Relaxed structures: NaBiTi2O6

In NaBiTi2O6, one Ti atom in 8 (3-fold site) was replaced by In or Sb. All runs used one cell of 40 atoms, in which the atoms and the lattice relaxed.

In substituting for Ti (3-fold site) in NaBiTi2O6 (R3), 1 in 8, spin-polarized, relaxed in r2SCAN:
{"group": "R3", "cell": {"a": 10.958, "c": 13.88}, "sites": [["Bi", "3a", 0, 0, 0.212], ["Bi", "9b", 0.0016, 0.4949, 0.2119], ["In", "3a", 0, 0, 0.99], ["Na", "3a", 0, 0, 0.7178], ["Na", "9b", 0.1669, 0.3376, 0.056], ["O", "9b", 0.0053, 0.2075, 0.2512], ["O", "9b", 0.0485, 0.6701, 0.9215], ["O", "9b", 0.0502, 0.3805, 0.422], ["O", "9b", 0.0508, 0.1854, 0.9154], ["O", "9b", 0.0554, 0.885, 0.4228], ["O", "9b", 0.1198, 0.6745, 0.4237], ["O", "9b", 0.162, 0.1215, 0.0985], ["O", "9b", 0.1696, 0.0545, 0.5834], ["Ti", "3a", 0, 0, 0.485], ["Ti", "9b", 0.0006, 0.5071, 0.983], ["Ti", "9b", 0.007, 0.5042, 0.4879]]}

In substituting for Ti (3-fold site) in NaBiTi2O6 (R3), 1 in 8, spin-polarized, relaxed in PBEsol:
{"group": "R3", "cell": {"a": 10.931, "c": 13.825}, "sites": [["Bi", "3a", 0, 0, 0.2132], ["Bi", "9b", 0.0023, 0.4974, 0.213], ["In", "3a", 0, 0, 0.9904], ["Na", "3a", 0, 0, 0.7191], ["Na", "9b", 0.1666, 0.3376, 0.0575], ["O", "9b", 0.0055, 0.209, 0.2504], ["O", "9b", 0.0474, 0.6705, 0.9217], ["O", "9b", 0.0489, 0.1855, 0.916], ["O", "9b", 0.0516, 0.382, 0.4203], ["O", "9b", 0.0559, 0.8855, 0.4215], ["O", "9b", 0.1197, 0.6742, 0.4236], ["O", "9b", 0.1626, 0.1222, 0.0987], ["O", "9b", 0.1688, 0.0546, 0.5827], ["Ti", "3a", 0, 0, 0.4846], ["Ti", "9b", 0.0071, 0.5031, 0.4878], ["Ti", "9b", 0.1607, 0.8274, 0.3168]]}

Sb substituting for Ti (3-fold site) in NaBiTi2O6 (R3), 1 in 8, spin-polarized, relaxed in r2SCAN:
{"group": "R3", "cell": {"a": 10.978, "c": 13.649}, "sites": [["Bi", "3a", 0, 0, 0.2246], ["Bi", "9b", 0.0035, 0.5015, 0.2119], ["Na", "3a", 0, 0, 0.7232], ["Na", "9b", 0.1684, 0.3396, 0.0596], ["O", "9b", 0.0017, 0.2181, 0.2491], ["O", "9b", 0.0476, 0.1701, 0.9182], ["O", "9b", 0.0545, 0.6683, 0.9175], ["O", "9b", 0.0554, 0.3828, 0.4226], ["O", "9b", 0.0569, 0.8863, 0.421], ["O", "9b", 0.1161, 0.6738, 0.4238], ["O", "9b", 0.1562, 0.1142, 0.0917], ["O", "9b", 0.1665, 0.0556, 0.5822], ["Sb", "3a", 0, 0, 0.9942], ["Ti", "3a", 0, 0, 0.4873], ["Ti", "9b", 0.0036, 0.5014, 0.4892], ["Ti", "9b", 0.1657, 0.8319, 0.3154]]}

Sb substituting for Ti (3-fold site) in NaBiTi2O6 (R3), 1 in 8, spin-polarized, relaxed in PBEsol:
{"group": "R3", "cell": {"a": 10.954, "c": 13.667}, "sites": [["Bi", "3a", 0, 0, 0.2255], ["Bi", "9b", 0.0052, 0.5023, 0.2128], ["Na", "3a", 0, 0, 0.7215], ["Na", "9b", 0.1674, 0.34, 0.0603], ["O", "9b", 0.005, 0.2196, 0.2477], ["O", "9b", 0.0457, 0.1767, 0.9188], ["O", "9b", 0.0512, 0.671, 0.9202], ["O", "9b", 0.0558, 0.3854, 0.4196], ["O", "9b", 0.0582, 0.8877, 0.4188], ["O", "9b", 0.1184, 0.6738, 0.4246], ["O", "9b", 0.1597, 0.1187, 0.0961], ["O", "9b", 0.1662, 0.0577, 0.5807], ["Sb", "3a", 0, 0, 0.9944], ["Ti", "3a", 0, 0, 0.4855], ["Ti", "9b", 0.0054, 0.5015, 0.4886], ["Ti", "9b", 0.1648, 0.8309, 0.3151]]}
